Relaxed structures: V3Pd

The amount of Zn in V3Pd was varied, by putting it in place of one V atom in cells of 32, 16 and 8 atoms. In each cell the atoms and the lattice relaxed.

V3Pd (Pm-3n), relaxed in WC (GPAW):
{"group": "Pm-3n", "cell": {"a": 4.767}, "sites": [["Pd", "2a", 0, 0, 0], ["V", "6c", 0, 0.5, 0.25]]}

Zn substituting for V in V3Pd (Pm-3n), 4.17% Zn, relaxed in r2SCAN (our DFT code):
{"group": "I-4m2", "cell": {"a": 9.538, "c": 9.61}, "sites": [["Pd", "8i", 0, 0.2499, 0.1246], ["Pd", "8i", 0, 0.253, 0.6238], ["V", "2b", 0, 0, 0.5], ["V", "2c", 0, 0.5, 0.25], ["V", "2d", 0, 0.5, 0.75], ["V", "4e", 0, 0, 0.2659], ["V", "4f", 0, 0.5, 0.0001], ["V", "16j", 0.124, 0.2486, 0.8758], ["V", "16j", 0.1262, 0.249, 0.3752], ["Zn", "2a", 0, 0, 0]]}

Zn substituting for V in V3Pd (Pm-3n), 4.17% Zn, relaxed in PBEsol (our DFT code):
{"group": "I-4m2", "cell": {"a": 9.48, "c": 9.545}, "sites": [["Pd", "8i", 0, 0.2499, 0.1248], ["Pd", "8i", 0, 0.2532, 0.6237], ["V", "2b", 0, 0, 0.5], ["V", "2c", 0, 0.5, 0.25], ["V", "2d", 0, 0.5, 0.75], ["V", "4e", 0, 0, 0.2656], ["V", "4f", 0, 0.5, 0.0003], ["V", "16j", 0.124, 0.2487, 0.8757], ["V", "16j", 0.1264, 0.2488, 0.3752], ["Zn", "2a", 0, 0, 0]]}

Zn substituting for V in V3Pd (Pm-3n), 4.17% Zn, relaxed in HSE06 (our DFT code):
{"group": "I-4m2", "cell": {"a": 9.496, "c": 9.573}, "sites": [["Pd", "8i", 0, 0.2494, 0.1255], ["Pd", "8i", 0, 0.2531, 0.6247], ["V", "2b", 0, 0, 0.5], ["V", "2c", 0, 0.5, 0.25], ["V", "2d", 0, 0.5, 0.75], ["V", "4e", 0, 0, 0.2702], ["V", "4f", 0, 0.5, 0.5002], ["V", "16j", 0.123, 0.2487, 0.8764], ["V", "16j", 0.1267, 0.2496, 0.3757], ["Zn", "2a", 0, 0, 0]]}

Zn substituting for V in V3Pd (Pm-3n), 8.33% Zn, relaxed in r2SCAN (our DFT code):
{"group": "I-42m", "cell": {"a": 6.726, "c": 9.665}, "sites": [["Pd", "8i", 0.2499, 0.2499, 0.6229], ["V", "2a", 0, 0, 0], ["V", "4e", 0, 0, 0.2328], ["V", "16j", 0.1208, 0.3713, 0.3757], ["Zn", "2b", 0, 0, 0.5]]}

Zn substituting for V in V3Pd (Pm-3n), 8.33% Zn, relaxed in PBEsol (our DFT code):
{"group": "I-42m", "cell": {"a": 6.687, "c": 9.598}, "sites": [["Pd", "8i", 0.2499, 0.2499, 0.123], ["V", "2a", 0, 0, 0], ["V", "4e", 0, 0, 0.2336], ["V", "16j", 0.121, 0.3718, 0.3756], ["Zn", "2b", 0, 0, 0.5]]}

Zn substituting for V in V3Pd (Pm-3n), 8.33% Zn, relaxed in HSE06 (our DFT code):
{"group": "I-42m", "cell": {"a": 6.696, "c": 9.645}, "sites": [["Pd", "8i", 0.2499, 0.2499, 0.6236], ["V", "2a", 0, 0, 0], ["V", "4e", 0, 0, 0.2295], ["V", "16j", 0.1215, 0.3707, 0.376], ["Zn", "2b", 0, 0, 0.5]]}

Zn substituting for V in V3Pd (Pm-3n), 16.7% Zn, relaxed in r2SCAN (our DFT code):
{"group": "P-4m2", "cell": {"a": 4.7, "c": 4.95}, "sites": [["Pd", "2g", 0, 0.5, 0.25], ["V", "1d", 0, 0, 0.5], ["V", "4k", 0.2474, 0.5, 0.7556], ["Zn", "1a", 0, 0, 0]]}

Zn substituting for V in V3Pd (Pm-3n), 16.7% Zn, relaxed in PBEsol (our DFT code):
{"group": "P-4m2", "cell": {"a": 4.676, "c": 4.911}, "sites": [["Pd", "2g", 0, 0.5, 0.2508], ["V", "1d", 0, 0, 0.5], ["V", "4k", 0.2476, 0.5, 0.7563], ["Zn", "1a", 0, 0, 0]]}

Zn substituting for V in V3Pd (Pm-3n), 16.7% Zn, relaxed in WC (GPAW):
{"group": "P-4m2", "cell": {"a": 4.693, "c": 4.924}, "sites": [["Pd", "2g", 0, 0.5, 0.2486], ["V", "1d", 0, 0, 0.5], ["V", "4k", 0.2479, 0.5, 0.7543], ["Zn", "1a", 0, 0, 0]]}

Zn substituting for V in V3Pd (Pm-3n), 16.7% Zn, relaxed in r2SCAN+rVV10 (VASP):
{"group": "P-4m2", "cell": {"a": 4.695, "c": 4.937}, "sites": [["Pd", "2g", 0, 0.5, 0.2505], ["V", "1d", 0, 0, 0.5], ["V", "4k", 0.2479, 0.5, 0.7559], ["Zn", "1a", 0, 0, 0]]}

Zn substituting for V in V3Pd (Pm-3n), 16.7% Zn, relaxed in HSE06 (our DFT code):
{"group": "P-4m2", "cell": {"a": 4.674, "c": 4.966}, "sites": [["Pd", "2g", 0, 0.5, 0.2545], ["V", "1d", 0, 0, 0.5], ["V", "4k", 0.2446, 0.5, 0.7572], ["Zn", "1a", 0, 0, 0]]}

Zn substituting for V in V3Pd (Pm-3n), 16.7% Zn, relaxed in rev-vdW-DF2 (CP2K):
{"group": "P-4m2", "cell": {"a": 4.721, "c": 4.958}, "sites": [["Pd", "2g", 0, 0.5, 0.25], ["V", "1d", 0, 0, 0.5], ["V", "4k", 0.248, 0.5, 0.7551], ["Zn", "1a", 0, 0, 0]]}
